Relaxed structures: Mn5O8

In Mn5O8, one O atom in 16 (3-fold site) was replaced by N, P or Cl. All runs used one cell of 26 atoms, in which the atoms and the lattice relaxed.

Mn5O8 (R-3m), spin-polarized, relaxed in PBEsol:
{"group": "R-3m", "cell": {"a": 5.689, "c": 14.254}, "sites": [["Mn", "3a", 0, 0, 0], ["Mn", "3b", 0, 0, 0.5], ["Mn", "9d", 0, 0.5, 0.5], ["O", "6c", 0, 0, 0.2332], ["O", "18h", 0.0177, 0.5088, 0.7589]]}

N substituting for O (3-fold site) in Mn5O8 (R-3m), 1 in 16, spin-polarized, relaxed in PBEsol:
{"group": "R3m", "cell": {"a": 5.683, "c": 28.781}, "sites": [["Mn", "3a", 0, 0, 0.0004], ["Mn", "3a", 0, 0, 0.25], ["Mn", "3a", 0, 0, 0.5], ["Mn", "3a", 0, 0, 0.7501], ["Mn", "9b", 0.1667, 0.3334, 0.0834], ["Mn", "9b", 0.1692, 0.3384, 0.5828], ["N", "3a", 0, 0, 0.8833], ["O", "3a", 0, 0, 0.1163], ["O", "3a", 0, 0, 0.3838], ["O", "3a", 0, 0, 0.6171], ["O", "9b", 0.014, 0.507, 0.62], ["O", "9b", 0.0157, 0.5079, 0.12], ["O", "9b", 0.1737, 0.3474, 0.2134], ["O", "9b", 0.1744, 0.3488, 0.7135]]}

N substituting for O (3-fold site) in Mn5O8 (R-3m), 1 in 16, spin-polarized, relaxed in r2SCAN:
{"group": "R3m", "cell": {"a": 5.798, "c": 30.21}, "sites": [["Mn", "3a", 0, 0, 0.2498], ["Mn", "3a", 0, 0, 0.5008], ["Mn", "3a", 0, 0, 0.7503], ["Mn", "3a", 0, 0, 0.9996], ["Mn", "9b", 0, 0.5, 0.7502], ["Mn", "9b", 0.169, 0.338, 0.5828], ["N", "3a", 0, 0, 0.8843], ["O", "3a", 0, 0, 0.1152], ["O", "3a", 0, 0, 0.3851], ["O", "3a", 0, 0, 0.6158], ["O", "9b", 0.0226, 0.5113, 0.6174], ["O", "9b", 0.0267, 0.5134, 0.1177], ["O", "9b", 0.1777, 0.3554, 0.2157], ["O", "9b", 0.1799, 0.3598, 0.716]]}

P substituting for O (3-fold site) in Mn5O8 (R-3m), 1 in 16, spin-polarized, relaxed in PBEsol:
{"group": "R3m", "cell": {"a": 5.793, "c": 28.604}, "sites": [["Mn", "3a", 0, 0, 0.2525], ["Mn", "3a", 0, 0, 0.5001], ["Mn", "3a", 0, 0, 0.7469], ["Mn", "3a", 0, 0, 0.9987], ["Mn", "9b", 0.0007, 0.5003, 0.2518], ["Mn", "9b", 0.1702, 0.3403, 0.0799], ["O", "3a", 0, 0, 0.3761], ["O", "3a", 0, 0, 0.6179], ["O", "3a", 0, 0, 0.8858], ["O", "9b", 0.0223, 0.5111, 0.6216], ["O", "9b", 0.0223, 0.5112, 0.1163], ["O", "9b", 0.178, 0.356, 0.2155], ["O", "9b", 0.1799, 0.3599, 0.7112], ["P", "3a", 0, 0, 0.1332]]}

P substituting for O (3-fold site) in Mn5O8 (R-3m), 1 in 16, spin-polarized, relaxed in r2SCAN:
{"group": "R3m", "cell": {"a": 5.89, "c": 30.152}, "sites": [["Mn", "3a", 0, 0, 0.2521], ["Mn", "3a", 0, 0, 0.5018], ["Mn", "3a", 0, 0, 0.7482], ["Mn", "3a", 0, 0, 0.9993], ["Mn", "9b", 0.0081, 0.5041, 0.2526], ["Mn", "9b", 0.1671, 0.3342, 0.0825], ["O", "3a", 0, 0, 0.1141], ["O", "3a", 0, 0, 0.3841], ["O", "3a", 0, 0, 0.6215], ["O", "9b", 0.0288, 0.5144, 0.6183], ["O", "9b", 0.0303, 0.5151, 0.1158], ["O", "9b", 0.1799, 0.3598, 0.2189], ["O", "9b", 0.1817, 0.3634, 0.7154], ["P", "3a", 0, 0, 0.8679]]}

Cl substituting for O (3-fold site) in Mn5O8 (R-3m), 1 in 16, spin-polarized, relaxed in PBEsol:
26
Lattice="-5.7372 0.0004 0.0001 2.8689 -4.9692 0 -2.8686 -1.6562 9.5659" pbc="T T T"
O -2.876 -3.416 1.281
O -0.006 -3.312 1.271
O -4.4 -0.776 1.281
O -1.352 -0.776 1.282
Mn -1.377 -4.103 2.282
Mn 1.364 -4.104 2.283
Mn -2.876 -1.656 2.317
Mn -0.007 -1.73 2.283
O -0.006 -4.86 3.364
O -4.403 -2.538 3.365
O -1.347 -2.538 3.364
Cl -2.874 -4.968 3.809
Mn -0.007 -3.312 4.786
O -4.393 -4.092 6.162
O -1.358 -4.093 6.162
O -5.744 -1.752 6.162
O -2.876 -1.656 6.267
Mn -5.744 -4.967 7.211
Mn -2.875 -4.969 7.238
Mn -7.177 -2.484 7.211
Mn -4.311 -2.485 7.211
O -5.744 -3.312 8.152
O -4.396 -5.847 8.268
O -1.354 -5.847 8.268
O -2.875 -3.212 8.268
Mn -2.876 -1.656 9.553
